Relaxed structures: Na2CdSnTe4

Films of Na2CdSnTe4 with (100) faces were cut to different thicknesses. Each has the bulk's composition, and bare surfaces. The in-plane lattice was held at the bulk's, and all atoms relaxed.

The (100) surface of Na2CdSnTe4 (I-42m), 4.1 Å film, relaxed in PBEsol (GPAW):
8
Lattice="8.1986 0 0 0 7.084 0 0 0 16.0988" pbc="T T F"
Te 2.436 1.838 6.634
Te 5.762 5.246 6.634
Na 0 0 8.049
Cd 4.099 0 8.049
Na 0 3.542 8.049
Sn 4.099 3.542 8.049
Te 5.762 1.838 9.464
Te 2.436 5.246 9.464

The (100) surface of Na2CdSnTe4 (I-42m), 8.2 Å film, relaxed in PBEsol (GPAW):
16
Lattice="8.1986 0 0 0 7.084 0 0 0 20.1991" pbc="T T F"
Te 2.405 1.859 6.455
Te 5.794 5.225 6.455
Cd 4.099 0 7.74
Sn 4.099 3.542 7.826
Na 0 0 8.394
Na 0 3.542 8.415
Te 5.627 1.814 9.394
Te 2.571 5.27 9.394
Te 1.528 1.728 10.805
Te 6.671 5.356 10.805
Na 4.099 0 11.784
Na 4.099 3.542 11.806
Sn 0 0 12.373
Cd 0 3.542 12.459
Te 6.504 1.683 13.745
Te 1.694 5.401 13.745

The (100) surface of Na2CdSnTe4 (I-42m), 12.3 Å film, relaxed in PBEsol (GPAW):
24
Lattice="8.1986 0 0 0 7.084 0 0 0 24.2995" pbc="T T F"
Te 2.439 1.864 6.427
Te 5.759 5.22 6.427
Cd 4.099 0 7.763
Sn 4.099 3.542 7.853
Na 0 0 8.268
Na 0 3.542 8.292
Te 5.626 1.809 9.415
Te 2.573 5.275 9.415
Te 1.588 1.716 10.645
Te 6.61 5.368 10.645
Sn 0 0 12.15
Na 4.099 0 12.15
Cd 0 3.542 12.15
Na 4.099 3.542 12.15
Te 6.61 1.716 13.654
Te 1.588 5.368 13.654
Te 2.573 1.809 14.884
Te 5.626 5.275 14.884
Na 0 0 16.031
Na 0 3.542 16.007
Sn 4.099 3.542 16.446
Cd 4.099 0 16.536
Te 5.759 1.864 17.872
Te 2.439 5.22 17.872
